Relaxed structures: In

In pure In, every In atom was replaced by Si, Pb or Bi. Each began in the structure of In, and the atoms and the lattice relaxed within its symmetry.

In (I4/mmm), relaxed in PBEsol (VASP):
{"group": "I4/mmm", "cell": {"a": 3.807, "c": 3.559}, "sites": [["In", "2a", 0, 0, 0]]}

In (I4/mmm), relaxed in rVV10 (Quantum ESPRESSO):
{"group": "I4/mmm", "cell": {"a": 3.93, "c": 3.668}, "sites": [["In", "2a", 0, 0, 0]]}

In (I4/mmm), relaxed in r2SCAN (GPAW):
{"group": "I4/mmm", "cell": {"a": 3.862, "c": 3.522}, "sites": [["In", "2a", 0, 0, 0]]}

In (I4/mmm), relaxed in HSE06 (VASP):
{"group": "I4/mmm", "cell": {"a": 3.839, "c": 3.605}, "sites": [["In", "2a", 0, 0, 0]]}

In (I4/mmm), relaxed in optB88-vdW (SIESTA):
{"group": "I4/mmm", "cell": {"a": 3.976, "c": 3.586}, "sites": [["In", "2a", 0, 0, 0]]}

Si (I4/mmm), unstable to distortion according to a learned potential, relaxed in PBEsol (VASP):
{"group": "I4/mmm", "cell": {"a": 3.313, "c": 2.579}, "sites": [["Si", "2a", 0, 0, 0]]}

Si (I4/mmm), unstable to distortion according to a learned potential, relaxed in rVV10 (Quantum ESPRESSO):
{"group": "I4/mmm", "cell": {"a": 3.364, "c": 2.616}, "sites": [["Si", "2a", 0, 0, 0]]}

Si (I4/mmm), unstable to distortion according to a learned potential, relaxed in r2SCAN (GPAW):
{"group": "I4/mmm", "cell": {"a": 3.328, "c": 2.555}, "sites": [["Si", "2a", 0, 0, 0]]}

Si (I4/mmm), unstable to distortion according to a learned potential, relaxed in HSE06 (VASP):
{"group": "I4/mmm", "cell": {"a": 3.314, "c": 2.583}, "sites": [["Si", "2a", 0, 0, 0]]}

Si (I4/mmm), unstable to distortion according to a learned potential, relaxed in optB88-vdW (SIESTA):
{"group": "I4/mmm", "cell": {"a": 3.417, "c": 2.664}, "sites": [["Si", "2a", 0, 0, 0]]}

Pb (I4/mmm), unstable to distortion according to a learned potential, relaxed in PBEsol (VASP) (doubtful):
{"group": "I4/mmm", "cell": {"a": 4.121, "c": 3.536}, "sites": [["Pb", "2a", 0, 0, 0]]}

Pb (I4/mmm), unstable to distortion according to a learned potential, relaxed in rVV10 (Quantum ESPRESSO):
{"group": "I4/mmm", "cell": {"a": 4.246, "c": 3.59}, "sites": [["Pb", "2a", 0, 0, 0]]}

Pb (I4/mmm), unstable to distortion according to a learned potential, relaxed in r2SCAN (GPAW):
{"group": "I4/mmm", "cell": {"a": 4.208, "c": 3.507}, "sites": [["Pb", "2a", 0, 0, 0]]}

Pb (I4/mmm), unstable to distortion according to a learned potential, relaxed in HSE06 (VASP):
{"group": "I4/mmm", "cell": {"a": 4.198, "c": 3.51}, "sites": [["Pb", "2a", 0, 0, 0]]}

Pb (I4/mmm), unstable to distortion according to a learned potential, relaxed in optB88-vdW (SIESTA):
{"group": "I4/mmm", "cell": {"a": 4.258, "c": 3.575}, "sites": [["Pb", "2a", 0, 0, 0]]}

Bi (I4/mmm), unstable to distortion according to a learned potential, relaxed in PBEsol (VASP):
{"group": "I4/mmm", "cell": {"a": 3.965, "c": 3.831}, "sites": [["Bi", "2a", 0, 0, 0]]}
